Relaxed structures: Sn8TeS7

In Sn8TeS7, every S atom was replaced by O or Se. Each began in the structure of Sn8TeS7, and the atoms and the lattice relaxed within its symmetry.

Sn8TeO7 (Cm), relaxed in rev-vdW-DF2 (VASP):
{"group": "Cm", "cell": {"a": 9.963, "b": 6.846, "c": 11.205, "beta": 104.06}, "sites": [["O", "2a", 0.0012, 0.5, 0.7713], ["O", "2a", 0.4813, 0.5, 0.2332], ["O", "2a", 0.4932, 0, 0.2194], ["O", "4b", 0.2411, 0.24, 0.2345], ["O", "4b", 0.274, 0.255, 0.8404], ["Sn", "2a", 0.1444, 0, 0.8299], ["Sn", "2a", 0.1875, 0.5, 0.9174], ["Sn", "2a", 0.3292, 0.5, 0.3374], ["Sn", "2a", 0.3527, 0, 0.3369], ["Sn", "4b", 0.0339, 0.2407, 0.1259], ["Sn", "4b", 0.3813, 0.251, 0.6956], ["Te", "2a", 0.1497, 0, 0.5616]]}

Sn8TeSe7 (Cm), relaxed in r2SCAN+rVV10 (VASP):
{"group": "Cm", "cell": {"a": 9.205, "b": 8.343, "c": 11.685, "beta": 90.0}, "sites": [["Se", "2a", 0.126, 0.5, 0.6467], ["Se", "2a", 0.3716, 0.5, 0.1467], ["Se", "2a", 0.3725, 0, 0.1443], ["Se", "4b", 0.121, 0.25, 0.3504], ["Se", "4b", 0.3817, 0.2526, 0.8547], ["Sn", "2a", 0.1819, 0.5, 0.8799], ["Sn", "2a", 0.1883, 0, 0.8925], ["Sn", "2a", 0.3188, 0, 0.3761], ["Sn", "2a", 0.3192, 0.5, 0.3787], ["Sn", "4b", 0.07, 0.2494, 0.1191], ["Sn", "4b", 0.4206, 0.2392, 0.6212], ["Te", "2a", 0.1351, 0, 0.644]]}

Sn8TeSe7 (Cm), relaxed in rev-vdW-DF2 (VASP):
{"group": "Cm", "cell": {"a": 8.968, "b": 8.485, "c": 11.765, "beta": 90.08}, "sites": [["Se", "2a", 0.133, 0.5, 0.6428], ["Se", "2a", 0.3659, 0.5, 0.1442], ["Se", "2a", 0.3678, 0, 0.1419], ["Se", "4b", 0.116, 0.2494, 0.3541], ["Se", "4b", 0.3868, 0.2514, 0.8563], ["Sn", "2a", 0.1775, 0.5, 0.8776], ["Sn", "2a", 0.1823, 0, 0.8922], ["Sn", "2a", 0.3253, 0, 0.3752], ["Sn", "2a", 0.3256, 0.5, 0.3782], ["Sn", "4b", 0.0756, 0.2496, 0.1211], ["Sn", "4b", 0.415, 0.2387, 0.6212], ["Te", "2a", 0.1357, 0, 0.6426]]}

Sn8TeSe7 (Cm), held on the lattice of Sn8TeS7, relaxed in r2SCAN+rVV10 (VASP):
{"group": "Cm", "cell": {"a": 9.144, "b": 8.027, "c": 11.296, "beta": 90.13}, "sites": [["Se", "2a", 0.1275, 0.5, 0.6434], ["Se", "2a", 0.3689, 0.5, 0.1446], ["Se", "2a", 0.3698, 0, 0.142], ["Se", "4b", 0.118, 0.2501, 0.3531], ["Se", "4b", 0.3849, 0.2535, 0.8568], ["Sn", "2a", 0.1801, 0.5, 0.8844], ["Sn", "2a", 0.1886, 0, 0.8985], ["Sn", "2a", 0.3204, 0, 0.3809], ["Sn", "2a", 0.3207, 0.5, 0.3847], ["Sn", "4b", 0.0712, 0.2497, 0.1143], ["Sn", "4b", 0.4189, 0.2417, 0.6153], ["Te", "2a", 0.138, 0, 0.6426]]}

Sn8TeSe7 (Cm), held on the lattice of Sn8TeS7, relaxed in rev-vdW-DF2 (VASP):
{"group": "Cm", "cell": {"a": 8.905, "b": 8.16, "c": 11.405, "beta": 90.17}, "sites": [["Se", "2a", 0.1328, 0.5, 0.6403], ["Se", "2a", 0.365, 0.5, 0.1422], ["Se", "2a", 0.367, 0, 0.1399], ["Se", "4b", 0.1151, 0.2493, 0.3566], ["Se", "4b", 0.3879, 0.252, 0.8581], ["Sn", "2a", 0.1732, 0.5, 0.8819], ["Sn", "2a", 0.1789, 0, 0.8965], ["Sn", "2a", 0.3297, 0.5, 0.383], ["Sn", "2a", 0.3305, 0, 0.379], ["Sn", "4b", 0.0796, 0.2501, 0.1172], ["Sn", "4b", 0.4106, 0.2413, 0.6162], ["Te", "2a", 0.1365, 0, 0.6412]]}
